Computed properties of Bi2O2BrI (P4mm)

The starting structure is that of BiOBr (P4/nmm), with half of the Br replaced by I in one ordered arrangement.

PBE+D3(BJ): plane-wave DFT (VASP), gave the structure
G0W0@PBEsol: many-body GW (VASP), at the PBE+D3(BJ) geometry
MACE-MPA-0+D3(BJ): machine-learned potential, relaxed for itself

Computing times, on virtual CPUs of a shared server
Method | k-points | One run
PBE+D3(BJ) (VASP) | 7×7×3 | not given
r2SCAN+D3(BJ) (GPAW) | 7×7×3 | 4.4 min on 2 CPUs
B3LYP (VASP) | 4×4×2 | not given
G0W0@PBEsol (VASP) | 3×3×2 | not given
MACE-MPA-0+D3(BJ) | n/a | under 1 s on 1 CPU
One run is the wall time to compute the 6-atom cell from scratch, at fixed geometry with those k-points, plus any analysis of its bands, orbitals and charges, which differs between methods.

The G0W0@PBEsol k-mesh misses a band edge, which was reached by a step of 0.16 eV along the PBE+D3(BJ) bands. Spin-orbit coupling is left out of the properties listed below, though the crystal holds Bi and I. The formation energy's elemental references include the Br2 molecule and the I2 molecule.

Band gap (eV): PBE+D3(BJ) gives 1.59, G0W0@PBEsol gives 2.56
Formation energy (eV/atom): PBE+D3(BJ) gives −1.251, MACE-MPA-0+D3(BJ) gives −1.379
Volume per atom (Å³): PBE+D3(BJ) gives 22.69, MACE-MPA-0+D3(BJ) gives 22.00
Mean static permittivity: PBE+D3(BJ) gives 42.3

In PBE+D3(BJ) the gap is indirect; the valence edge is mainly I p; the conduction edge is mainly Bi p.

The measured band gap is 1.93 eV (Jia et al., 2020; one of 2 reports; on samples of about this composition whose sites are disordered), while G0W0@PBEsol gives 2.56 eV.

At 0 K, PBE+D3(BJ) finds no imaginary vibration at the zone centre.

The crystal is tetragonal (P4mm). Its primitive cell in extended XYZ format, in Å:
6
Lattice="3.9668 0 0 0 3.9668 0 0 0 8.6514" pbc="T T T"
O 0 1.983 0.049
O 1.983 0 0.049
Br 0 0 2.848
I 1.983 1.983 5.614
Bi 0 0 7.445
Bi 1.983 1.983 1.298